Relaxed structures from a DFT study of interstitial B in Ga2O3 (C2/m)

They can include metastable forms and reference structures, such as a clean host or a free molecule. Learned potentials proposed many of the starting structures, and made any amorphous part.

A periodic cell (BGa32O48, charge +3), relaxed in r2SCAN:
81
Lattice="7.5168 1.5199 -5.6385 -6.1282 7.5993 -0.0024 4.7396 7.5993 5.6432" pbc="T T T"
O 3.401 6.162 -5.312
Ga 1.422 9.146 -5.039
Ga 5.293 6.085 -4.571
Ga 5.165 3.106 -4.466
O 7.047 3.088 -4.178
O 0.956 7.605 -4.182
Ga 8.152 4.541 -3.961
Ga 2.074 6.156 -3.987
O 5.009 7.662 -3.46
O 4.821 1.512 -3.385
O 4.838 4.636 -3.375
B 3.544 9.57 -3.402
O 4.735 10.384 -3.293
O 2.773 9.257 -2.338
O 2.553 3.049 -2.183
O 2.553 6.113 -2.215
O 2.583 12.158 -2.209
O 8.791 7.599 -2.14
Ga -0.637 6.042 -1.651
Ga 5.485 7.591 -1.677
Ga -0.678 9.112 -1.665
Ga 5.453 4.566 -1.649
Ga 5.404 13.695 -1.598
Ga 5.469 10.634 -1.539
O 0.319 7.598 -1.354
O 6.46 9.117 -1.356
O 0.303 10.63 -1.368
O 6.432 12.166 -1.4
O 0.297 4.499 -1.335
O 6.455 6.074 -1.346
Ga 2.203 4.587 -1.063
Ga 2.226 7.589 -1.052
Ga 2.235 1.586 -1.045
Ga 8.356 6.06 -1.02
Ga 8.338 9.104 -0.999
Ga 2.206 10.682 -1.034
O -2.047 6.102 -0.383
O 4.112 7.606 -0.41
O 4.107 4.535 -0.346
O -2.035 9.056 -0.274
O 10.336 9.116 -0.284
O 4.109 10.655 -0.299
O 4.075 13.648 -0.296
O 2.06 6.036 0.336
O 2.053 9.127 0.255
O 2.04 2.988 0.403
O 8.149 7.606 0.393
O 8.133 10.633 0.364
O 2.019 12.125 0.373
Ga -1.91 7.506 0.927
O -4.235 7.773 0.885
Ga 3.946 6.051 0.984
Ga 3.958 9.13 0.98
Ga -2.212 10.679 1.019
Ga 3.908 12.131 1.12
Ga 3.812 15.124 1.152
O -0.304 4.581 1.412
O 5.82 6.081 1.446
O -0.146 7.58 1.433
O -0.34 10.544 1.419
O 5.829 12.2 1.403
O 5.83 9.11 1.45
Ga 0.643 12.111 1.62
Ga 0.811 6.021 1.722
Ga 6.831 7.597 1.726
Ga 0.827 9.118 1.681
Ga 6.79 10.666 1.687
O 3.472 7.592 2.069
O 3.602 4.554 2.239
O 3.588 10.568 2.258
O 3.467 13.621 2.281
O 1.156 12.083 3.385
O 1.267 9.083 3.468
O 1.106 15.193 3.563
Ga 3.878 7.58 3.788
Ga 4.015 10.58 4.049
O -1.136 13.779 4.417
O 4.992 8.977 4.463
Ga 0.85 13.55 4.48
Ga 0.822 10.605 4.592
O 2.662 10.674 5.333

A periodic cell (BGa32O48, charge +1), relaxed in r2SCAN:
81
Lattice="7.5168 1.5199 -5.6385 -6.1282 7.5993 -0.0024 4.7396 7.5993 5.6432" pbc="T T T"
O 3.411 6.094 -5.317
Ga 5.201 3.045 -4.59
Ga 5.288 6.04 -4.616
O 7.06 3.128 -4.427
O 1.093 7.67 -4.286
Ga 2.032 9.246 -4.346
Ga 2.124 6.167 -3.969
Ga 8.182 4.511 -3.95
O 4.92 7.58 -3.47
O 4.916 1.519 -3.419
O 4.869 4.561 -3.421
O 4.646 10.383 -3.192
B 3.387 9.76 -2.992
O 2.591 3.033 -2.189
O 2.569 6.132 -2.179
O 8.698 7.576 -2.211
O 2.545 12.107 -2.163
O 3.045 9.216 -1.81
Ga 5.434 4.543 -1.682
Ga -0.609 6.083 -1.667
Ga 5.38 7.559 -1.673
Ga -0.688 9.114 -1.669
Ga 5.386 13.656 -1.661
O 6.418 6.062 -1.386
O 0.368 7.636 -1.371
O 6.41 9.059 -1.354
O 0.329 10.622 -1.381
Ga 5.444 10.595 -1.449
O 6.399 12.134 -1.403
O 0.33 4.539 -1.348
Ga 2.227 1.469 -1.156
Ga 2.215 4.564 -1.059
Ga 8.33 6.081 -1.035
Ga 8.322 9.084 -1.048
Ga 2.24 7.572 -0.926
Ga 2.176 10.714 -0.817
O 4.085 4.545 -0.375
O -1.981 6.027 -0.412
O 10.187 9.102 -0.35
O 4.114 7.54 -0.28
O -2.01 9.1 -0.299
O 4.077 13.668 -0.338
O 4.12 10.731 -0.166
O -4.039 7.525 0.071
O 8.154 7.581 0.326
O 2.032 2.977 0.386
O 2.016 6.057 0.382
O 2.011 9.129 0.429
O 8.111 10.628 0.351
O 1.997 12.181 0.428
Ga -2.185 7.471 0.889
Ga -2.242 10.682 0.946
Ga 3.915 15.21 1.044
Ga 3.902 6.079 1.08
Ga 3.912 9.144 1.149
Ga 3.957 12.189 1.141
O -0.322 4.524 1.398
O 5.793 6.067 1.373
O -0.343 7.574 1.397
O 5.817 9.146 1.388
O -0.386 10.582 1.404
O 5.872 12.223 1.433
Ga 6.797 7.6 1.587
Ga 0.666 6.04 1.678
Ga 0.658 9.085 1.707
Ga 6.815 10.671 1.693
Ga 0.61 12.131 1.668
O 3.538 4.512 2.194
O 3.508 7.599 2.223
O 3.608 13.714 2.229
O 3.553 10.664 2.292
O 1.242 15.179 3.308
O 1.143 12.116 3.405
O 1.137 9.098 3.461
Ga 3.999 7.58 3.98
Ga 4.041 10.623 4.055
O 5.043 9.082 4.243
O -1.122 13.656 4.213
Ga 0.818 13.652 4.464
Ga 0.79 10.635 4.6
O 2.647 10.657 5.277

A periodic cell (BGa32O48, charge -1), relaxed in r2SCAN:
81
Lattice="7.5168 1.5199 -5.6385 -6.1282 7.5993 -0.0024 4.7396 7.5993 5.6432" pbc="T T T"
O 3.403 6.1 -5.261
Ga 5.271 3.045 -4.604
Ga 5.282 6.079 -4.562
O 0.972 7.486 -4.492
O 7.182 3.044 -4.384
Ga 1.985 9.035 -4.229
Ga 8.201 4.517 -3.955
Ga 2.068 6.106 -3.945
O 4.961 1.517 -3.457
O 4.964 4.545 -3.417
O 4.906 7.633 -3.399
B 2.783 8.746 -2.457
O 2.567 2.983 -2.21
O 2.6 5.867 -2.221
O 8.648 7.635 -2.217
O 2.532 12.212 -2.182
O 3.473 9.801 -2.059
Ga 5.458 4.512 -1.651
Ga -0.749 6.024 -1.65
Ga -0.659 9.083 -1.695
Ga 5.28 10.63 -1.656
Ga 5.407 7.599 -1.61
Ga 5.398 13.69 -1.635
O 0.396 10.592 -1.458
O 6.405 6.069 -1.375
O 0.247 7.523 -1.405
O 0.269 4.521 -1.332
O 6.367 9.144 -1.349
O 6.36 12.154 -1.349
Ga 2.233 1.476 -1.097
Ga 8.31 6.124 -1.063
Ga 2.202 7.438 -1.061
Ga 8.273 9.152 -1.064
Ga 2.194 4.462 -1.034
Ga 2.254 10.76 -0.863
O 4.117 4.518 -0.354
O -2.001 9.126 -0.413
O 10.161 9.145 -0.383
O 4.026 13.7 -0.377
O -2.047 6.047 -0.317
O 4.191 7.562 -0.21
O 4.178 10.79 -0.106
O -4.057 7.616 0.204
O 2.047 6.034 0.341
O 8.116 7.632 0.335
O 2.039 3.008 0.377
O 2.048 9.211 0.39
O 8.119 10.652 0.374
O 2.022 12.238 0.394
Ga -2.187 7.615 1.014
Ga -2.162 10.667 1.011
Ga 3.838 15.189 1.024
Ga 3.932 6.085 1.076
Ga 3.892 9.143 1.101
Ga 3.93 12.189 1.142
O -0.259 7.578 1.316
O -0.244 10.691 1.294
O -0.313 4.541 1.399
O 5.829 6.076 1.405
O 5.797 9.131 1.434
O 5.816 12.185 1.459
Ga 0.703 6.057 1.644
Ga 6.791 7.612 1.645
Ga 0.666 9.138 1.657
Ga 6.784 10.657 1.675
Ga 0.712 12.184 1.706
O -2.287 9.165 2.123
O 3.566 4.565 2.211
O 3.481 7.599 2.227
O 3.489 13.684 2.229
O 3.491 10.652 2.299
O 1.101 9.144 3.437
O 1.229 15.169 3.374
O 1.158 12.15 3.473
Ga 3.995 7.599 3.975
Ga 4.007 10.603 4.039
O 5.036 9.092 4.241
O -1.094 13.695 4.2
Ga 0.75 10.642 4.619
Ga 0.815 13.686 4.573
O 2.644 10.639 5.305

A periodic cell (BGa32O48, charge +1), relaxed in r2SCAN:
81
Lattice="7.5168 1.5199 -5.6385 -6.1282 7.5993 -0.0024 4.7396 7.5993 5.6432" pbc="T T T"
O 3.431 6.114 -5.291
Ga 5.294 5.992 -4.704
Ga 5.253 3.029 -4.601
O 7.141 3.061 -4.365
O 1.042 7.616 -4.352
Ga 2.095 9.147 -4.305
Ga 8.185 4.522 -3.963
Ga 2.101 6.155 -3.962
O 4.928 1.527 -3.429
O 4.902 4.585 -3.443
O 4.608 7.927 -3.267
O 4.648 10.338 -3.27
B 3.609 9.145 -3.04
O 2.583 3.052 -2.223
O 2.548 6.123 -2.171
O 8.698 7.583 -2.21
O 2.547 12.134 -2.189
O 2.995 9.134 -1.773
Ga 5.426 4.553 -1.681
Ga -0.625 6.078 -1.665
Ga -0.66 9.133 -1.689
Ga 5.399 7.599 -1.565
Ga 5.387 13.662 -1.648
Ga 5.416 10.617 -1.544
O 6.408 6.086 -1.421
O 0.347 7.626 -1.362
O 0.344 10.642 -1.397
O 6.402 12.143 -1.402
O 0.308 4.537 -1.325
O 6.423 9.101 -1.324
Ga 2.228 1.491 -1.197
Ga 2.21 4.557 -1.059
Ga 8.327 6.075 -1.048
Ga 8.332 9.098 -1.048
Ga 2.232 7.564 -0.91
Ga 2.225 10.694 -0.913
O 4.088 4.545 -0.369
O 10.193 9.113 -0.351
O -1.977 6.025 -0.342
O -1.993 9.145 -0.345
O 4.062 13.665 -0.347
O 4.117 7.524 -0.218
O 4.125 10.722 -0.216
O -4.014 7.579 -0.004
O 8.151 7.585 0.321
O 2.021 2.999 0.363
O 2.007 6.036 0.388
O 1.998 9.124 0.43
O 8.134 10.643 0.352
O 1.998 12.175 0.391
Ga -2.185 7.578 0.849
Ga -2.258 10.67 0.967
Ga 3.883 15.196 1.05
Ga 3.896 6.058 1.112
Ga 3.893 9.129 1.124
Ga 3.932 12.188 1.104
O -0.373 4.548 1.434
O 5.8 6.043 1.376
O -0.361 7.564 1.401
O 5.803 9.134 1.393
O -0.392 10.579 1.407
O 5.851 12.214 1.421
Ga 6.786 7.587 1.576
Ga 0.668 6.048 1.683
Ga 0.653 9.083 1.701
Ga 6.803 10.663 1.654
Ga 0.639 12.111 1.66
O 3.525 4.502 2.209
O 3.497 7.588 2.238
O 3.572 13.693 2.238
O 3.538 10.662 2.252
O 1.27 15.179 3.278
O 1.142 9.098 3.449
O 1.159 12.112 3.414
Ga 4.007 7.584 3.986
Ga 4.044 10.621 3.999
O 5.04 9.094 4.225
O -1.107 13.658 4.201
Ga 0.828 13.671 4.445
Ga 0.787 10.619 4.588
O 2.67 10.619 5.259

A periodic cell (BGa64O96, charge +3), relaxed in r2SCAN:
161
Lattice="0 -12.1589 0 10.8679 0 5.6456 -2.7772 -6.0795 11.2817" pbc="T T T"
Ga 0.032 -12.124 0.611
O -0.308 -7.573 1.372
O -0.29 -4.514 1.377
Ga 0.691 -2.967 1.645
Ga 0.651 -9.106 1.656
Ga 0.688 -6.047 1.655
B 2.153 -11.703 2.22
O 3.546 -7.639 2.175
O 3.538 -4.564 2.201
O 3.628 -1.488 2.156
O 3.345 -10.914 2.332
O 1.365 -12.02 3.27
O 1.196 -9.108 3.408
O 1.189 -6.062 3.423
O 1.206 -2.999 3.406
Ga 4.021 -7.616 3.957
Ga 4.041 -4.576 3.975
Ga 4.062 -1.545 3.958
Ga 4.07 -10.67 4.099
O 5.065 -12.183 4.241
O 5.037 -9.143 4.194
O 5.026 -6.102 4.237
O 5.05 -3.055 4.241
Ga 0.822 -13.689 4.579
Ga 6.944 -12.171 4.625
Ga 0.802 -10.587 4.591
Ga 6.948 -9.105 4.588
Ga 0.83 -7.58 4.574
Ga 6.939 -6.086 4.576
Ga 0.832 -4.543 4.569
Ga 6.953 -3.069 4.591
O 2.698 -13.652 5.232
O 8.962 -12.163 5.323
O 2.687 -10.626 5.304
O 8.806 -9.108 5.311
O 2.702 -7.603 5.275
O 8.826 -6.08 5.282
O 2.704 -4.546 5.281
O 8.817 -3.05 5.311
O 0.636 -12.154 5.889
O 6.742 -10.653 5.991
O 0.641 -9.109 5.965
O 6.756 -7.597 5.971
O 0.656 -6.073 5.998
O 6.764 -4.564 5.98
O 0.65 -3.034 5.969
O 6.756 -1.507 5.994
Ga 2.518 -12.152 6.67
Ga 2.52 -9.11 6.689
Ga 8.648 -7.57 6.681
Ga 2.536 -6.07 6.667
Ga 8.662 -4.565 6.685
Ga 2.528 -3.043 6.67
Ga 8.522 -10.555 6.787
Ga 8.545 -1.584 6.777
O -1.682 -13.692 6.987
O 4.421 -12.152 6.989
O -1.692 -10.657 6.97
O 4.43 -9.114 6.992
O 4.426 -6.072 7.022
O 4.425 -3.035 7.006
O 10.418 -10.568 7.076
O -1.679 -7.584 7.087
O -1.678 -4.583 7.088
O 10.444 -1.523 7.07
Ga -0.69 -12.17 7.243
Ga -0.707 -9.14 7.239
Ga -0.686 -15.203 7.269
Ga 5.407 -13.67 7.309
Ga 5.405 -10.637 7.327
Ga 5.435 -7.592 7.29
Ga -0.643 -6.082 7.325
Ga 5.439 -4.553 7.292
O 2.14 -13.674 7.805
O 8.215 -12.15 7.848
O 2.138 -10.642 7.831
O 2.133 -7.589 7.832
O 8.301 -6.066 7.841
O 8.209 -9.04 7.888
O 2.133 -4.56 7.851
O 8.228 -3.088 7.889
O -0.221 -12.172 9.028
O -0.214 -9.187 9.012
O -0.219 -15.196 9.059
O 5.891 -13.678 9.078
O 5.91 -10.645 9.083
O 5.874 -7.601 9.071
O 5.876 -4.554 9.074
O -0.266 -6.085 9.178
Ga 2.641 -13.667 9.571
Ga 8.757 -12.147 9.61
Ga 2.625 -10.65 9.602
Ga 8.788 -9.104 9.628
Ga 2.696 -7.612 9.565
Ga 8.807 -6.066 9.599
Ga 2.673 -4.557 9.6
Ga 8.8 -3.024 9.631
O 3.613 -15.186 9.931
O 9.808 -13.647 9.855
O 3.635 -12.159 9.895
O 9.787 -10.637 9.863
O 3.633 -9.14 9.901
O 9.788 -7.591 9.926
O 9.792 -4.543 9.928
O 3.625 -6.081 9.959
Ga -0.529 -7.728 10.112
Ga -0.544 -16.652 10.198
Ga 5.546 -15.193 10.227
Ga -0.595 -13.656 10.197
Ga 5.55 -12.164 10.248
Ga -0.585 -10.683 10.207
Ga 5.552 -9.127 10.229
Ga 5.565 -6.08 10.218
O 7.46 -15.188 10.933
O 1.293 -13.69 10.886
O 7.435 -12.172 10.932
O 1.287 -10.631 10.918
O 7.456 -9.131 10.935
O 1.302 -7.583 10.87
O 7.462 -6.078 10.893
O 1.308 -16.779 10.987
O -0.743 -15.253 11.642
O -0.752 -12.168 11.614
O 5.386 -10.643 11.644
O -0.748 -9.051 11.602
O 5.405 -7.625 11.612
O 5.404 -4.537 11.613
O 5.372 -13.706 11.651
O -0.874 -18.08 12.144
Ga 1.156 -15.136 12.229
Ga 1.424 -6.186 12.191
Ga 7.263 -13.69 12.348
Ga 1.124 -12.156 12.325
Ga 7.259 -10.65 12.347
Ga 1.143 -9.153 12.329
Ga 7.303 -7.628 12.253
Ga 7.309 -4.542 12.251
O 3.025 -12.18 12.634
O 3.007 -15.269 12.701
O 3.059 -9.111 12.657
O 3.182 -6.089 12.717
Ga 4.014 -13.706 12.933
Ga 4.032 -10.662 12.932
Ga 4.154 -16.705 12.978
Ga 4.148 -7.65 12.978
O 6.844 -6.085 13.354
O 6.959 -15.252 13.516
O 6.923 -12.173 13.496
O 6.962 -9.088 13.514
O 4.518 -13.693 14.695
O 4.528 -10.65 14.699
O 4.602 -16.738 14.757
O 4.607 -7.598 14.755
Ga 7.264 -6.106 15.06
Ga 7.371 -15.245 15.305
Ga 7.389 -12.176 15.268
Ga 7.384 -9.11 15.304
O 8.378 -13.719 15.559
O 8.384 -10.639 15.553
O 8.356 -16.852 15.723
O 8.372 -7.506 15.695

A periodic cell (BGa64O96, charge +1), relaxed in r2SCAN:
161
Lattice="0 -12.1589 0 10.8679 0 5.6456 -2.7772 -6.0795 11.2817" pbc="T T T"
Ga 0.645 -12.031 1.291
O -0.302 -1.447 1.334
O -0.303 -7.58 1.394
O -0.288 -4.501 1.389
Ga 0.664 -9.125 1.683
Ga 0.677 -6.044 1.663
Ga 0.706 -2.961 1.667
O 3.541 -7.635 2.196
O 3.536 -4.57 2.226
O 3.542 -1.526 2.182
O 3.251 -10.915 2.462
B 2.002 -11.555 2.651
O 1.197 -6.057 3.42
O 1.155 -9.148 3.47
O 1.187 -2.974 3.451
O 1.636 -12.067 3.841
Ga 4.021 -7.607 3.974
Ga 4.044 -4.572 3.991
Ga 4.011 -1.545 3.98
O -1.029 -13.624 4.24
Ga 4.074 -10.668 4.191
O 5.031 -9.13 4.235
O 5.037 -12.203 4.299
O 5.031 -6.096 4.258
O 5.033 -3.047 4.258
Ga 6.951 -12.179 4.588
Ga 6.943 -9.108 4.577
Ga 0.833 -7.566 4.583
Ga 6.943 -6.079 4.598
Ga 0.836 -4.54 4.576
Ga 6.941 -3.047 4.598
Ga 0.84 -13.698 4.716
Ga 0.779 -10.552 4.812
O 8.815 -12.165 5.268
O 8.79 -9.085 5.261
O 2.704 -7.589 5.29
O 8.832 -6.07 5.295
O 2.708 -4.548 5.296
O 8.828 -3.037 5.29
O 2.739 -13.725 5.366
O 2.739 -10.543 5.462
O 6.74 -10.634 5.985
O 6.771 -7.578 5.986
O 0.666 -6.063 5.957
O 6.78 -4.55 5.998
O 0.648 -3.042 6.022
O 6.773 -1.521 5.997
O 0.64 -12.141 6.072
O 0.636 -9.067 6.053
Ga 8.572 -10.604 6.682
Ga 8.658 -7.578 6.684
Ga 2.548 -6.057 6.68
Ga 8.669 -4.532 6.692
Ga 2.565 -3.037 6.719
Ga 8.652 -1.499 6.686
Ga 2.54 -12.136 6.777
O 10.438 -10.531 6.839
Ga 2.566 -9.087 6.768
O -1.69 -13.686 7.015
O 4.45 -12.143 7.05
O -1.693 -10.645 6.986
O 4.478 -9.095 7.048
O -1.709 -7.592 7.002
O 4.453 -6.062 7.03
O -1.697 -4.556 7.002
O 4.462 -3.032 7.052
Ga -0.692 -6.077 7.22
Ga -0.702 -15.204 7.31
Ga 5.454 -13.665 7.314
Ga 5.452 -10.625 7.345
Ga -0.738 -9.114 7.311
Ga 5.471 -7.572 7.317
Ga 5.463 -4.55 7.316
Ga -0.723 -12.164 7.351
O 8.272 -12.139 7.847
O 8.302 -6.052 7.847
O 2.165 -13.675 7.878
O 2.157 -10.616 7.919
O 8.257 -9.083 7.856
O 2.201 -7.563 7.854
O 2.188 -4.549 7.864
O 8.318 -3.007 7.86
O -0.119 -6.089 8.946
O -0.203 -15.196 9.083
O 5.916 -13.67 9.091
O -0.239 -12.164 9.108
O 5.948 -10.642 9.102
O -0.215 -9.157 9.061
O 5.922 -7.584 9.094
O 5.924 -4.549 9.091
Ga 2.666 -13.662 9.631
Ga 8.771 -12.138 9.614
Ga 8.788 -9.099 9.615
Ga 2.714 -7.601 9.606
Ga 8.783 -6.052 9.618
Ga 2.67 -4.549 9.632
Ga 8.809 -2.998 9.63
Ga 2.653 -10.632 9.675
O 3.657 -12.15 9.932
O 9.815 -10.634 9.868
O 3.679 -9.127 9.913
O 9.784 -7.578 9.908
O 3.654 -6.064 9.947
O 9.791 -4.532 9.911
O 3.641 -15.187 9.953
Ga -0.553 -16.759 10.124
Ga -0.553 -7.617 10.112
Ga 5.568 -15.19 10.238
Ga -0.611 -13.681 10.249
Ga 5.578 -9.117 10.241
Ga 5.573 -6.07 10.241
Ga 5.563 -12.16 10.252
Ga -0.598 -10.645 10.264
O 7.458 -15.179 10.928
O 1.3 -13.664 10.911
O 7.451 -12.167 10.936
O 7.455 -9.121 10.93
O 1.354 -7.659 10.88
O 7.448 -6.067 10.929
O 1.338 -16.716 10.996
O 1.298 -10.652 10.952
O -0.682 -6.138 11.349
O -0.757 -12.17 11.648
O 5.384 -10.649 11.647
O -0.748 -9.114 11.625
O 5.375 -7.6 11.638
O 5.376 -4.551 11.638
O -0.74 -15.238 11.664
O 5.37 -13.694 11.65
Ga 1.137 -15.123 12.215
Ga 1.177 -6.194 12.177
Ga 7.261 -13.686 12.341
Ga 1.12 -12.153 12.349
Ga 7.26 -10.645 12.336
Ga 1.125 -9.154 12.329
Ga 7.255 -7.601 12.328
Ga 7.267 -4.553 12.325
O 2.984 -15.242 12.709
O 3.03 -12.179 12.655
O 3.037 -9.142 12.658
O 3.015 -6.091 12.694
Ga 4.048 -16.741 12.945
Ga 4.021 -13.706 12.942
Ga 4.041 -10.662 12.948
Ga 4.038 -7.623 12.944
O 6.906 -15.207 13.49
O 6.92 -12.168 13.493
O 6.909 -9.126 13.484
O 6.871 -6.079 13.463
O 4.51 -16.73 14.719
O 4.508 -13.676 14.705
O 4.52 -10.648 14.719
O 4.523 -7.616 14.711
Ga 7.355 -6.1 15.223
Ga 7.37 -15.228 15.27
Ga 7.38 -12.176 15.268
Ga 7.373 -9.132 15.26
O 8.391 -16.751 15.494
O 8.375 -10.65 15.546
O 8.38 -7.608 15.497
O 8.368 -13.705 15.561

A periodic cell (BGa32O48, charge +3), relaxed in r2SCAN:
81
Lattice="7.5168 1.5199 -5.6385 -6.1282 7.5993 -0.0024 4.7396 7.5993 5.6432" pbc="T T T"
O 3.391 6.107 -5.304
Ga 5.213 2.992 -4.594
Ga 5.199 6.126 -4.601
O 1.081 7.595 -4.27
O 7.086 2.948 -4.226
Ga 7.778 4.576 -4.135
Ga 2.075 6.08 -3.973
Ga 2.087 9.107 -3.994
O 4.859 1.487 -3.414
O 4.933 4.566 -3.443
O 4.875 7.677 -3.448
O 2.751 12.166 -2.496
O 2.591 6.08 -2.201
O 8.715 7.597 -2.224
O 2.559 9.138 -2.22
O 2.521 3.042 -2.075
Ga 5.435 4.575 -1.695
Ga -0.717 6.053 -1.681
Ga 5.44 7.599 -1.702
Ga -0.651 9.09 -1.707
Ga 5.496 10.656 -1.592
Ga 5.494 13.665 -1.588
O 6.464 6.072 -1.44
O 0.303 7.565 -1.365
O 6.439 9.119 -1.426
O 0.299 10.65 -1.363
O 0.275 4.533 -1.313
O 6.498 12.16 -1.342
Ga 2.174 1.454 -1.077
Ga 2.22 7.608 -1.078
Ga 2.171 4.621 -1.044
Ga 8.357 6.128 -1.046
Ga 8.334 9.102 -1.026
Ga 2.215 10.588 -1.026
O -2.062 6.118 -0.375
O 4.121 7.584 -0.373
O 4.1 10.646 -0.373
O 4.1 13.652 -0.371
O 4.108 4.551 -0.326
O -2.009 9.139 -0.341
O 10.196 9.077 -0.33
O 2.059 12.161 0.218
O 8.142 7.569 0.345
O -4.084 7.669 0.35
O 2.078 9.079 0.334
O 2.051 6.044 0.378
O 8.129 10.624 0.383
O 2 3.056 0.778
Ga -1.795 10.638 0.809
Ga 3.935 6.135 0.989
Ga -2.2 7.571 0.968
Ga 3.952 9.113 1.043
Ga 3.959 12.15 1.02
Ga 3.905 15.186 1.064
O -0.438 4.681 1.375
O 5.814 6.018 1.387
O -0.328 7.667 1.419
O 5.836 9.124 1.4
O -0.099 10.639 1.435
O 5.84 12.143 1.428
Ga 6.8 7.581 1.648
Ga 0.675 6.118 1.659
Ga 0.84 9.079 1.718
Ga 6.839 10.633 1.74
Ga 0.854 12.201 1.661
O 3.569 7.574 2.198
O 3.518 10.636 2.175
B -3.618 10.65 2.199
O 3.537 13.643 2.188
O 3.436 4.253 2.289
O -2.697 9.435 2.283
O 1.25 12.162 3.439
O 1.168 15.188 3.417
O 1.259 9.094 3.483
Ga 3.991 10.633 3.947
Ga 3.999 7.603 3.991
O -1.089 13.687 4.211
O 5.004 9.128 4.325
Ga 0.864 10.635 4.599
Ga 0.812 13.67 4.557
O 2.71 10.644 5.318

A periodic cell (BGa64O96, charge +3), relaxed in r2SCAN:
161
Lattice="0 -12.1589 0 10.8679 0 5.6456 -2.7772 -6.0795 11.2817" pbc="T T T"
O -0.292 -4.545 1.372
O -0.292 -1.517 1.371
Ga 0.264 -9.11 1.542
Ga 0.712 -12.175 1.662
Ga 0.71 -6.048 1.664
Ga 0.704 -3.031 1.656
B 2.522 -9.104 2.217
O 3.539 -4.581 2.178
O 3.539 -1.485 2.176
O 3.427 -10.312 2.297
O 3.431 -7.906 2.301
O 1.372 -9.106 3.147
O 1.213 -12.146 3.425
O 1.214 -6.078 3.425
O 1.204 -3.034 3.428
Ga 4.013 -4.553 3.96
Ga 4.013 -1.516 3.958
Ga 4.098 -10.617 4.051
Ga 4.102 -7.61 4.055
O 5.031 -12.156 4.204
O 5.032 -6.069 4.205
O 5.009 -3.034 4.235
O 5.103 -9.115 4.296
Ga 0.821 -13.685 4.59
Ga 6.943 -12.182 4.6
Ga 0.819 -10.689 4.617
Ga 6.99 -9.112 4.616
Ga 0.822 -7.537 4.613
Ga 6.944 -6.042 4.598
Ga 0.819 -4.542 4.591
Ga 6.93 -3.032 4.582
O 2.699 -13.664 5.282
O 8.811 -12.184 5.299
O 2.695 -10.611 5.261
O 8.845 -9.114 5.316
O 2.697 -7.614 5.263
O 8.811 -6.044 5.296
O 2.699 -4.56 5.284
O 8.823 -3.034 5.287
O 0.642 -9.114 5.873
O 0.649 -12.152 5.983
O 6.74 -10.644 6.001
O 6.74 -7.583 6
O 0.65 -6.075 5.981
O 6.753 -4.543 5.979
O 0.65 -3.034 6.01
O 6.752 -1.523 5.98
Ga 2.529 -12.161 6.682
Ga 8.562 -10.685 6.701
Ga 2.53 -9.111 6.671
Ga 8.563 -7.541 6.699
Ga 2.529 -6.062 6.683
Ga 8.654 -4.539 6.689
Ga 2.538 -3.033 6.666
Ga 8.652 -1.527 6.691
O 4.427 -12.152 7.003
O 10.461 -10.742 7.014
O -1.674 -10.638 6.975
O 4.426 -9.111 7.011
O -1.673 -7.595 6.972
O 10.459 -7.481 7.012
O 4.427 -6.07 7.004
O 4.423 -3.031 7.036
O -1.656 -13.689 7.068
O -1.656 -4.54 7.07
Ga -0.686 -9.117 7.239
Ga 5.436 -13.671 7.299
Ga -0.687 -12.15 7.291
Ga 5.417 -10.631 7.323
Ga 5.417 -7.591 7.324
Ga -0.688 -6.082 7.286
Ga 5.438 -4.55 7.298
Ga -0.645 -15.193 7.362
O 2.137 -13.679 7.839
O 2.145 -10.629 7.814
O 8.339 -9.113 7.839
O 2.145 -7.596 7.815
O 2.136 -4.547 7.84
O 8.241 -12.19 7.867
O 8.239 -6.036 7.865
O 8.301 -3.034 7.853
O -0.199 -9.117 9.018
O 5.875 -13.677 9.08
O -0.194 -12.144 9.068
O 5.918 -10.626 9.084
O 5.918 -7.602 9.085
O -0.193 -6.093 9.063
O 5.874 -4.552 9.081
O -0.247 -15.195 9.206
Ga 2.694 -13.655 9.57
Ga 8.797 -12.147 9.614
Ga 2.651 -10.625 9.579
Ga 8.743 -9.114 9.632
Ga 2.65 -7.606 9.579
Ga 8.795 -6.084 9.613
Ga 2.698 -4.576 9.569
Ga 8.8 -3.035 9.619
O 9.821 -10.608 9.832
O 9.822 -7.62 9.832
O 9.793 -13.667 9.913
O 3.642 -12.136 9.917
O 3.642 -9.115 9.889
O 3.642 -6.095 9.919
O 9.792 -4.563 9.913
O 3.608 -15.194 9.991
Ga -0.597 -16.788 10.207
Ga 5.571 -15.194 10.239
Ga -0.597 -13.606 10.219
Ga 5.576 -12.148 10.234
Ga -0.58 -10.607 10.184
Ga 5.545 -9.115 10.25
Ga -0.582 -7.627 10.181
Ga 5.577 -6.082 10.236
O 1.333 -16.712 10.937
O 7.467 -15.195 10.929
O 1.334 -13.679 10.94
O 7.471 -12.143 10.931
O 1.306 -10.633 10.892
O 7.434 -9.115 10.939
O 1.305 -7.597 10.89
O 7.472 -6.087 10.932
O 5.423 -13.657 11.625
O 5.371 -10.645 11.645
O -0.741 -9.114 11.606
O 5.372 -7.585 11.645
O -0.713 -6.022 11.647
O 5.423 -4.573 11.627
O -0.713 -12.205 11.651
O -0.765 -15.184 12.068
Ga 1.542 -15.196 12.072
Ga 1.164 -12.086 12.237
Ga 1.163 -6.143 12.232
Ga 7.316 -13.674 12.314
Ga 7.263 -10.64 12.343
Ga 1.125 -9.112 12.316
Ga 7.265 -7.593 12.343
Ga 7.316 -4.556 12.315
O 3.02 -9.111 12.633
O 3.017 -12.201 12.693
O 3.016 -6.022 12.693
O 3.221 -15.193 12.753
Ga 4.018 -10.633 12.934
Ga 4.019 -7.589 12.935
Ga 4.178 -16.758 12.991
Ga 4.178 -13.626 12.987
O 6.911 -15.195 13.474
O 6.932 -12.172 13.494
O 6.93 -9.117 13.492
O 6.935 -6.06 13.495
O 4.509 -10.626 14.699
O 4.511 -7.597 14.7
O 4.582 -16.732 14.762
O 4.58 -13.653 14.76
Ga 7.362 -15.2 15.242
Ga 7.371 -12.164 15.277
Ga 7.386 -9.12 15.269
Ga 7.369 -6.075 15.279
O 8.39 -7.591 15.549
O 8.377 -16.706 15.618
O 8.377 -13.692 15.617
O 8.391 -10.647 15.55
